Relaxed structures: Pt5Cu7

The amount of Ga in Pt5Cu7 was varied, by putting it in place of one Pt atom (site 2 of 5) in cells of 36 and 12 atoms. In each cell the atoms and the lattice relaxed.

Pt5Cu7 (P3m1), relaxed in HSE12s:
{"group": "P3m1", "cell": {"a": 2.694, "c": 25.859}, "sites": [["Cu", "1a", 0, 0, 0.7593], ["Cu", "1b", "1/3", "2/3", 0.1632], ["Cu", "1b", "1/3", "2/3", 0.9168], ["Cu", "1c", "2/3", "1/3", 0.0849], ["Cu", "1c", "2/3", "1/3", 0.3309], ["Cu", "1c", "2/3", "1/3", 0.5915], ["Cu", "1c", "2/3", "1/3", 0.838], ["Pt", "1a", 0, 0, 0.0008], ["Pt", "1a", 0, 0, 0.2468], ["Pt", "1a", 0, 0, 0.5085], ["Pt", "1b", "1/3", "2/3", 0.4139], ["Pt", "1b", "1/3", "2/3", 0.6757]]}

Ga substituting for Pt (site 2 of 5) in Pt5Cu7 (P3m1), 6.67% Ga, relaxed in r2SCAN:
{"group": "P31m", "cell": {"a": 4.655, "c": 25.522}, "sites": [["Cu", "1a", 0, 0, 0.7618], ["Cu", "2b", "1/3", "2/3", 0.7616], ["Cu", "3c", 0, 0.3319, 0.1617], ["Cu", "3c", 0, 0.3339, 0.9155], ["Cu", "3c", 0, 0.6656, 0.5928], ["Cu", "3c", 0, 0.666, 0.8386], ["Cu", "3c", 0, 0.669, 0.0851], ["Cu", "3c", 0, 0.6711, 0.3294], ["Ga", "1a", 0, 0, 0.2466], ["Pt", "1a", 0, 0, 0.51], ["Pt", "1a", 0, 0, 0.9999], ["Pt", "2b", "1/3", "2/3", 0.0004], ["Pt", "2b", "1/3", "2/3", 0.2458], ["Pt", "2b", "1/3", "2/3", 0.5092], ["Pt", "3c", 0, 0.3331, 0.4126], ["Pt", "3c", 0, 0.3333, 0.6772]]}

Ga substituting for Pt (site 2 of 5) in Pt5Cu7 (P3m1), 6.67% Ga, relaxed in PBEsol:
{"group": "P31m", "cell": {"a": 4.632, "c": 25.393}, "sites": [["Cu", "1a", 0, 0, 0.7615], ["Cu", "2b", "1/3", "2/3", 0.7613], ["Cu", "3c", 0, 0.3326, 0.1619], ["Cu", "3c", 0, 0.3338, 0.9156], ["Cu", "3c", 0, 0.6657, 0.5924], ["Cu", "3c", 0, 0.666, 0.8385], ["Cu", "3c", 0, 0.6691, 0.0851], ["Cu", "3c", 0, 0.6702, 0.3299], ["Ga", "1a", 0, 0, 0.2469], ["Pt", "1a", 0, 0, 0.5094], ["Pt", "1a", 0, 0, 0], ["Pt", "2b", "1/3", "2/3", 0.0005], ["Pt", "2b", "1/3", "2/3", 0.2461], ["Pt", "2b", "1/3", "2/3", 0.5087], ["Pt", "3c", 0, 0.333, 0.4133], ["Pt", "3c", 0, 0.3333, 0.6769]]}

Ga substituting for Pt (site 2 of 5) in Pt5Cu7 (P3m1), 20% Ga, relaxed in r2SCAN:
12
Lattice="2.6926 0 0 -1.3463 2.3319 0 0 0 25.3758" pbc="T T T"
Pt 0 0 0.038
Cu 1.346 0.777 2.201
Cu 0 1.555 4.171
Ga 0 0 6.238
Cu 1.346 0.777 8.29
Pt 0 1.555 10.43
Pt 0 0 12.898
Cu 1.346 0.777 15.022
Pt 0 1.555 17.175
Cu 0 0 19.331
Cu 1.346 0.777 21.292
Cu 0 1.555 23.251

Ga substituting for Pt (site 2 of 5) in Pt5Cu7 (P3m1), 20% Ga, relaxed in PBEsol:
12
Lattice="2.6797 0 0 -1.3399 2.3207 0 0 0 25.2515" pbc="T T T"
Pt 0 0 0.039
Cu 1.34 0.774 2.19
Cu 0 1.547 4.156
Ga 0 0 6.215
Cu 1.34 0.774 8.262
Pt 0 1.547 10.397
Pt 0 0 12.821
Cu 1.34 0.774 14.939
Pt 0 1.547 17.082
Cu 0 0 19.227
Cu 1.34 0.774 21.184
Cu 0 1.547 23.139

Ga substituting for Pt (site 2 of 5) in Pt5Cu7 (P3m1), 20% Ga, relaxed in HSE06:
12
Lattice="2.7015 0 0 -1.3507 2.3395 0 0 0 25.6351" pbc="T T T"
Pt 0 0 0.035
Cu 1.351 0.78 2.207
Cu 0 1.56 4.225
Ga 0 0 6.34
Cu 1.351 0.78 8.442
Pt 0 1.56 10.581
Pt 0 0 13.011
Cu 1.351 0.78 15.148
Pt 0 1.56 17.319
Cu 0 0 19.472
Cu 1.351 0.78 21.489
Cu 0 1.56 23.503

Ga substituting for Pt (site 2 of 5) in Pt5Cu7 (P3m1), 20% Ga, relaxed in HSE12s:
12
Lattice="2.7004 0 0 -1.3502 2.3386 0 0 0 25.7425" pbc="T T T"
Pt 0 0 0.033
Cu 1.35 0.78 2.206
Cu 0 1.559 4.24
Ga 0 0 6.375
Cu 1.35 0.78 8.496
Pt 0 1.559 10.636
Pt 0 0 13.068
Cu 1.35 0.78 15.209
Pt 0 1.559 17.384
Cu 0 0 19.538
Cu 1.35 0.78 21.575
Cu 0 1.559 23.607
